Monoclinic V2Se3 from first principles

The starting structure is a calculated one, made by putting other elements into a structure from the Materials Project or the Crystallography Open Database and relaxing it with the learned potential PET-OMat.

How was it computed?
Our DFT code relaxed the cell in r2SCAN+D3(BJ), with our DFT code's soft PAW datasets, plane waves to 500 eV, Gaussian smearing of 0.1 eV. A copy was also relaxed with rVV10 (our DFT code).

Computing times, on virtual CPUs of a shared Intel Xeon server
Method | k-points | One run
r2SCAN+D3(BJ) (our DFT code) | 10×10×10 | 3.6 min on 8 CPUs
r2SCAN+D3(BJ) (VASP) | 10×10×10 | not given
rVV10 (our DFT code) | 10×10×10 | 2.5 min on 8 CPUs
HSE06+D3(BJ) (our DFT code) | 10×10×10 | 4.9 min on 16 CPUs
One run is the wall time to compute the 10-atom cell from scratch, at fixed geometry with those k-points, plus any analysis of its bands, orbitals and charges, which differs between methods.

The density of states is a broadened average over interpolated bands, and can be 20% or more from the value at the Fermi level itself. A review of the runs doubts the density of states, as the average over energy may be far from the value at the Fermi level itself, and can even change the other way.

Where are the atoms?
The crystal is monoclinic, C2/m (No. 12), with a = 13.007 Å, b = 3.196 Å, c = 11.353 Å, β = 124.8°. Its sites are V 4i (0.0538, 0, 0.1383), 4i (0.3525, 0, 0.6073); Se 4i (0.2684, 0, 0.3529), 4i (0.0225, 0, 0.7064), 4i (0.6270, 0, 0.0244).

What is known of its stability?
At 0 K, rVV10 finds no imaginary vibration at the zone centre.

What does the calculation predict?
Property | Method and value
Formation energy (eV/atom) | r2SCAN+D3(BJ) gives −0.807, rVV10 gives −0.641
Volume per atom (Å³) | r2SCAN+D3(BJ) gives 19.37, rVV10 gives 20.20
Density of states at E_F (states/eV per atom) | r2SCAN+D3(BJ) gives 0.37, rVV10 gives 0.47
Highest phonon at Γ (cm⁻¹) | rVV10 gives 334

It has no band gap in r2SCAN+D3(BJ), and the states at the Fermi level are mainly V d.